Relaxed structures: ZnO

Films of ZnO with (110) faces were cut to different thicknesses. Each has the bulk's composition, and bare surfaces. The in-plane lattice was held at the bulk's, and all atoms relaxed.

The (110) surface of ZnO (Fm-3m), 6.1 Å film, relaxed in PBE (GPAW):
8
Lattice="3.059 0 0 0 4.3261 0 0 0 17.6014" pbc="T T F"
O 1.53 0 6.555
Zn 1.53 2.163 6.66
Zn 0 0 7.869
O 0 2.163 7.986
O 1.53 0 9.616
Zn 1.53 2.163 9.733
Zn 0 0 10.941
O 0 2.163 11.047

The (110) surface of ZnO (Fm-3m), 9.2 Å film, relaxed in PBE (GPAW):
12
Lattice="3.059 0 0 0 4.3261 0 0 0 20.669" pbc="T T F"
O 1.53 0 6.567
Zn 1.53 2.163 6.64
Zn 0 0 7.913
O 0 2.163 8
O 1.53 0 9.589
Zn 1.53 2.163 9.635
Zn 0 0 11.034
O 0 2.163 11.08
O 1.53 0 12.669
Zn 1.53 2.163 12.756
Zn 0 0 14.029
O 0 2.163 14.102
